Trigonal Rb2KCu3Sb2 from first principles

Rb2KCu3Sb2 was modelled from Rb2KAg3Sb2 (R-3m) by replacing Ag by Cu.

We optimised the atoms and lattice with plane-wave r2SCAN in VASP, keeping the symmetry. We then ran the hybrid HSE06 (VASP) on the result. For comparison we relaxed it with PBEsol (VASP) and the machine-learned potential MACE-MPA-0.

Computing times, on virtual CPUs of a shared AMD EPYC server
Method | k-points | One run
r2SCAN (VASP) | 7×7×7 | 4.7 min on 12 CPUs
PBEsol (VASP) | 7×7×7 | 4 min on 2 CPUs
HSE06 (VASP) | 6×6×6 | 35 min on 16 CPUs
MACE-MPA-0 | n/a | under 1 s on 1 CPU
One run is the wall time to compute the 8-atom cell from scratch, at fixed geometry with those k-points, plus any analysis of its bands, orbitals and charges, which differs between methods. HSE06 (VASP) takes its exact exchange from every second k-point along each axis.

Spin-orbit coupling is left out of the properties listed below, though the crystal holds Sb.

data_Rb2KCu3Sb2
_symmetry_space_group_name_H-M 'R-3m'
_symmetry_Int_Tables_number 166
_cell_length_a 6.24
_cell_length_b 6.24
_cell_length_c 21.809
_cell_angle_alpha 90
_cell_angle_beta 90
_cell_angle_gamma 120
loop_
_atom_site_label
_atom_site_fract_x
_atom_site_fract_y
_atom_site_fract_z
K1 0 0 0
Rb1 0 0 0.4152
Cu1 0 0.5 0.5
Sb1 0 0 0.2472

Band gap (eV): r2SCAN gives 1.49, HSE06 gives 1.89, PBEsol gives 1.21
Formation energy (eV/atom): r2SCAN gives −0.265, PBEsol gives −0.145, MACE-MPA-0 gives −0.179
Volume per atom (Å³): r2SCAN gives 30.65, PBEsol gives 29.37, MACE-MPA-0 gives 31.16
Bulk modulus (GPa): MACE-MPA-0 gives 21
Harmonic-mean electron mass (m_e): r2SCAN gives 0.458, PBEsol gives 0.424
Harmonic-mean hole mass (m_e): r2SCAN gives 0.81, PBEsol gives 0.71

In r2SCAN the gap is direct; the valence edge is mainly Cu d and Sb p.

At 0 K, MACE-MPA-0 finds it unstable, with imaginary vibration at the zone centre (down to 52i cm⁻¹).